Relaxed structures: AgAlS2

In AgAlS2, one Al atom in 10 was replaced by Li, Te or Pt. All runs used one cell of 40 atoms, in which the atoms and the lattice relaxed.

Li substituting for Al in AgAlS2 (I-42d), 1 in 10, relaxed in r2SCAN:
{"group": "I-4", "cell": {"a": 12.76, "c": 10.44}, "sites": [["Ag", "2a", 0, 0, 0], ["Ag", "2c", 0, 0.5, 0.25], ["Ag", "8g", 0.0969, 0.2959, 0.5135], ["Ag", "8g", 0.0982, 0.7991, 0.7505], ["Al", "2d", 0, 0.5, 0.75], ["Al", "8g", 0.1031, 0.8, 0.246], ["Al", "8g", 0.1035, 0.3012, 0.0019], ["Li", "2b", 0, 0, 0.5], ["S", "8g", 0.0298, 0.6405, 0.8767], ["S", "8g", 0.0414, 0.1691, 0.1235], ["S", "8g", 0.0601, 0.1355, 0.6366], ["S", "8g", 0.0655, 0.6601, 0.3737], ["S", "8g", 0.2391, 0.2432, 0.8806]]}

Li substituting for Al in AgAlS2 (I-42d), 1 in 10, relaxed in PBEsol:
{"group": "I-4", "cell": {"a": 12.549, "c": 10.513}, "sites": [["Ag", "2a", 0, 0, 0], ["Ag", "2c", 0, 0.5, 0.25], ["Ag", "8g", 0.0969, 0.2962, 0.5128], ["Ag", "8g", 0.099, 0.7979, 0.7516], ["Al", "2d", 0, 0.5, 0.75], ["Al", "8g", 0.1031, 0.8006, 0.2465], ["Al", "8g", 0.1039, 0.301, 0.0022], ["Li", "2b", 0, 0, 0.5], ["S", "8g", 0.0326, 0.642, 0.8771], ["S", "8g", 0.0432, 0.1657, 0.124], ["S", "8g", 0.0576, 0.1373, 0.6358], ["S", "8g", 0.0623, 0.6589, 0.3739], ["S", "8g", 0.242, 0.2443, 0.8802]]}

Li substituting for Al in AgAlS2 (I-42d), 1 in 10, relaxed in HSE06:
{"group": "I-4", "cell": {"a": 12.779, "c": 10.49}, "sites": [["Ag", "2a", 0, 0, 0], ["Ag", "2c", 0, 0.5, 0.25], ["Ag", "8g", 0.0981, 0.7988, 0.7507], ["Ag", "8g", 0.0986, 0.2957, 0.5145], ["Al", "2d", 0, 0.5, 0.75], ["Al", "8g", 0.1029, 0.7995, 0.2464], ["Al", "8g", 0.1038, 0.3012, 0.0024], ["Li", "2b", 0, 0, 0.5], ["S", "8g", 0.0291, 0.6405, 0.8765], ["S", "8g", 0.041, 0.1696, 0.1237], ["S", "8g", 0.0603, 0.1355, 0.6374], ["S", "8g", 0.0657, 0.6605, 0.3746], ["S", "8g", 0.2383, 0.243, 0.8802]]}

Te substituting for Al in AgAlS2 (I-42d), 1 in 10, spin-polarized, relaxed in r2SCAN:
40
Lattice="8.555 -2.8486 -5.2695 -8.5527 2.9529 -5.3201 2.8237 8.6683 -5.3766" pbc="T T T"
Ag 2.726 6.003 -13.393
Al -0.003 8.752 -13.277
S 4.2 4.338 -12.122
S -1.496 9.915 -12.039
S 1.352 7.549 -11.927
S 7.157 7.196 -11.524
Al 2.79 3.174 -10.791
Al -2.889 8.683 -10.751
Ag -0.11 5.839 -10.669
Ag 5.484 5.641 -10.355
S 4.211 1.822 -9.741
S -4.116 10.169 -9.519
S 1.599 4.437 -9.335
S -1.708 7.358 -9.343
S 7.376 4.339 -9.221
S 3.917 7.299 -9.238
S -1.6 1.573 -9.091
Te 3.453 -0.159 -8.247
Al 2.792 5.807 -7.982
Al -2.873 5.922 -8.028
Ag 5.651 2.885 -7.944
Ag 0.022 8.67 -7.862
Ag 0.192 2.927 -7.767
S -1.405 4.741 -6.76
S 4.193 4.564 -6.68
S -7.188 4.734 -6.719
S 6.989 1.159 -6.599
S 1.437 6.964 -6.587
S 1.406 1.177 -6.497
Ag -2.701 2.917 -5.524
Ag 8.484 -2.693 -5.313
Ag 2.795 2.882 -5.297
Al -0.04 5.807 -5.32
Al -0.037 0.065 -5.239
Al 5.725 -0.051 -5.123
S -1.294 1.465 -3.952
S 4.53 1.483 -3.955
S 1.072 4.335 -4.009
Al -0.107 2.915 -2.687
Ag 2.858 0.062 -2.637

Te substituting for Al in AgAlS2 (I-42d), 1 in 10, spin-polarized, relaxed in PBEsol:
40
Lattice="8.4107 -2.8007 -5.3139 -8.4064 2.8792 -5.3485 2.7851 8.4995 -5.3947" pbc="T T T"
Ag 2.71 5.885 -13.474
Al 0.011 8.565 -13.354
S 4.138 4.265 -12.183
S -1.467 9.744 -12.105
S 1.338 7.34 -11.989
S 7.049 7.022 -11.606
Al 2.741 3.094 -10.843
Al -2.841 8.497 -10.797
Ag -0.111 5.718 -10.716
Ag 5.396 5.522 -10.44
S 4.202 1.793 -9.765
S -4.099 9.968 -9.583
S 1.529 4.332 -9.382
S -1.63 7.204 -9.372
S 7.225 4.251 -9.289
S 3.91 7.149 -9.289
S -1.525 1.531 -9.159
Te 3.413 -0.197 -8.325
Al -2.814 5.778 -8.055
Ag 5.58 2.846 -7.982
Al 2.759 5.674 -8.029
Ag 0.017 8.52 -7.917
Ag 0.196 2.853 -7.815
S -1.377 4.562 -6.773
S 4.121 4.413 -6.701
S -7.058 4.568 -6.735
S 1.411 1.144 -6.575
S 6.889 1.181 -6.643
S 1.404 6.857 -6.649
Ag -2.708 2.835 -5.509
Ag 8.301 -2.663 -5.367
Al -0.029 0.058 -5.287
Ag 2.719 2.807 -5.33
Al -0.029 5.678 -5.347
Al 5.634 -0.042 -5.17
S -1.296 1.436 -3.978
S 4.411 1.461 -3.987
S 1.127 4.254 -4.014
Ag 2.811 0.068 -2.659
Al -0.087 2.857 -2.692

Te substituting for Al in AgAlS2 (I-42d), 1 in 10, spin-polarized, relaxed in HSE06:
40
Lattice="8.5828 -2.8559 -5.2808 -8.584 2.9597 -5.337 2.8324 8.6912 -5.3893" pbc="T T T"
Ag 2.719 5.989 -13.392
Al -0.009 8.776 -13.314
S 4.221 4.331 -12.139
S -1.5 9.934 -12.065
S 1.358 7.585 -11.96
S 7.184 7.233 -11.572
Al 2.799 3.177 -10.814
Al -2.893 8.698 -10.78
Ag -0.099 5.855 -10.69
Ag 5.513 5.677 -10.399
S 4.187 1.802 -9.747
S -4.118 10.179 -9.531
S 1.619 4.449 -9.356
S -1.724 7.367 -9.367
S 3.921 7.32 -9.268
S 7.408 4.356 -9.248
S -1.621 1.569 -9.131
Te 3.414 -0.151 -8.254
Ag 5.669 2.899 -7.985
Al 2.805 5.827 -8.001
Al -2.882 5.928 -8.046
Ag 0.018 8.688 -7.891
Ag 0.165 2.934 -7.817
S -1.416 4.758 -6.765
S 4.212 4.588 -6.698
S -7.214 4.758 -6.74
S 7.016 1.165 -6.617
S 1.442 6.977 -6.607
S 1.402 1.192 -6.515
Ag -2.72 2.926 -5.524
Ag 8.519 -2.701 -5.33
Al -0.04 0.074 -5.252
Ag 2.82 2.887 -5.299
Al -0.038 5.825 -5.335
Al 5.747 -0.049 -5.147
S -1.29 1.473 -3.959
S 4.558 1.479 -3.959
S 1.069 4.346 -4.024
Al -0.107 2.928 -2.693
Ag 2.862 0.056 -2.645

Pt substituting for Al in AgAlS2 (I-42d), 1 in 10, spin-polarized, relaxed in r2SCAN:
{"group": "I-4", "cell": {"a": 12.795, "c": 10.414}, "sites": [["Ag", "2b", 0, 0, 0.5], ["Ag", "2c", 0, 0.5, 0.25], ["Ag", "8g", 0.0992, 0.7002, 0.9936], ["Ag", "8g", 0.0997, 0.2009, 0.7462], ["Al", "2d", 0, 0.5, 0.75], ["Al", "8g", 0.1012, 0.2009, 0.2531], ["Al", "8g", 0.1022, 0.6993, 0.499], ["Pt", "2a", 0, 0, 0], ["S", "8g", 0.0299, 0.3594, 0.6243], ["S", "8g", 0.041, 0.8312, 0.3764], ["S", "8g", 0.0592, 0.8634, 0.8675], ["S", "8g", 0.0668, 0.3399, 0.1255], ["S", "8g", 0.2352, 0.7576, 0.6228]]}

Pt substituting for Al in AgAlS2 (I-42d), 1 in 10, spin-polarized, relaxed in PBEsol:
{"group": "I-4", "cell": {"a": 12.567, "c": 10.504}, "sites": [["Ag", "2a", 0, 0, 0], ["Ag", "2c", 0, 0.5, 0.25], ["Ag", "8g", 0.0991, 0.2998, 0.5077], ["Ag", "8g", 0.0996, 0.7982, 0.7537], ["Al", "2d", 0, 0.5, 0.75], ["Al", "8g", 0.1013, 0.7999, 0.2473], ["Al", "8g", 0.1029, 0.3006, 0.0016], ["Pt", "2b", 0, 0, 0.5], ["S", "8g", 0.0323, 0.6421, 0.876], ["S", "8g", 0.0429, 0.1654, 0.124], ["S", "8g", 0.0568, 0.1384, 0.6314], ["S", "8g", 0.0633, 0.6589, 0.3745], ["S", "8g", 0.2388, 0.2438, 0.8773]]}

Pt substituting for Al in AgAlS2 (I-42d), 1 in 10, spin-polarized, relaxed in HSE06:
{"group": "I-4", "cell": {"a": 12.83, "c": 10.448}, "sites": [["Ag", "2b", 0, 0, 0.5], ["Ag", "2c", 0, 0.5, 0.25], ["Ag", "8g", 0.0995, 0.6998, 0.9956], ["Ag", "8g", 0.1004, 0.2006, 0.7461], ["Al", "2d", 0, 0.5, 0.75], ["Al", "8g", 0.101, 0.201, 0.2528], ["Al", "8g", 0.1016, 0.6993, 0.4993], ["Pt", "2a", 0, 0, 0], ["S", "8g", 0.0298, 0.3597, 0.6245], ["S", "8g", 0.0405, 0.8306, 0.3763], ["S", "8g", 0.0595, 0.8641, 0.8682], ["S", "8g", 0.0677, 0.3399, 0.1254], ["S", "8g", 0.2338, 0.758, 0.6232]]}
